Relaxed structures: CoPt2Ni2Si4

A uniaxial stress strained CoPt2Ni2Si4 along [0001]. Positive strain is tensile. The atoms and the rest of the lattice relaxed, so that the only stress is the imposed one.

CoPt2Ni2Si4 (P3m1), -1% uniaxial strain along [0001], relaxed in PBE (GPAW):
{"group": "P3m1", "cell": {"a": 3.948, "c": 9.527}, "sites": [["Co", "1a", 0, 0, 0.9691], ["Ni", "1b", "1/3", "2/3", 0.3766], ["Ni", "1c", "2/3", "1/3", 0.6726], ["Pt", "1a", 0, 0, 0.2496], ["Pt", "1b", "1/3", "2/3", 0.0832], ["Si", "1a", 0, 0, 0.7387], ["Si", "1b", "1/3", "2/3", 0.6071], ["Si", "1c", "2/3", "1/3", 0.3642], ["Si", "1c", "2/3", "1/3", 0.9389]]}

CoPt2Ni2Si4 (P3m1), -0.5% uniaxial strain along [0001], relaxed in PBE (GPAW):
{"group": "P3m1", "cell": {"a": 3.945, "c": 9.575}, "sites": [["Co", "1a", 0, 0, 0.9691], ["Ni", "1b", "1/3", "2/3", 0.3776], ["Ni", "1c", "2/3", "1/3", 0.6743], ["Pt", "1a", 0, 0, 0.2491], ["Pt", "1b", "1/3", "2/3", 0.0831], ["Si", "1a", 0, 0, 0.7394], ["Si", "1b", "1/3", "2/3", 0.6074], ["Si", "1c", "2/3", "1/3", 0.3612], ["Si", "1c", "2/3", "1/3", 0.9387]]}

CoPt2Ni2Si4 (P3m1), +0.5% uniaxial strain along [0001], relaxed in PBE (GPAW):
{"group": "P3m1", "cell": {"a": 3.937, "c": 9.671}, "sites": [["Co", "1a", 0, 0, 0.969], ["Ni", "1b", "1/3", "2/3", 0.3794], ["Ni", "1c", "2/3", "1/3", 0.6773], ["Pt", "1a", 0, 0, 0.2483], ["Pt", "1b", "1/3", "2/3", 0.0829], ["Si", "1a", 0, 0, 0.7406], ["Si", "1b", "1/3", "2/3", 0.608], ["Si", "1c", "2/3", "1/3", 0.3565], ["Si", "1c", "2/3", "1/3", 0.938]]}

CoPt2Ni2Si4 (P3m1), +1% uniaxial strain along [0001], relaxed in PBE (GPAW):
{"group": "P3m1", "cell": {"a": 3.933, "c": 9.719}, "sites": [["Co", "1a", 0, 0, 0.9689], ["Ni", "1b", "1/3", "2/3", 0.3803], ["Ni", "1c", "2/3", "1/3", 0.6786], ["Pt", "1a", 0, 0, 0.2479], ["Pt", "1b", "1/3", "2/3", 0.0828], ["Si", "1a", 0, 0, 0.7411], ["Si", "1b", "1/3", "2/3", 0.6082], ["Si", "1c", "2/3", "1/3", 0.3546], ["Si", "1c", "2/3", "1/3", 0.9377]]}

CoPt2Ni2Si4 (P3m1), +1% uniaxial strain along [0001], other dimensions held, relaxed in PBE (GPAW):
{"group": "P3m1", "cell": {"a": 3.941, "c": 9.719}, "sites": [["Co", "1a", 0, 0, 0.9689], ["Ni", "1b", "1/3", "2/3", 0.38], ["Ni", "1c", "2/3", "1/3", 0.6791], ["Pt", "1a", 0, 0, 0.2478], ["Pt", "1b", "1/3", "2/3", 0.0827], ["Si", "1a", 0, 0, 0.741], ["Si", "1b", "1/3", "2/3", 0.6082], ["Si", "1c", "2/3", "1/3", 0.3536], ["Si", "1c", "2/3", "1/3", 0.9386]]}
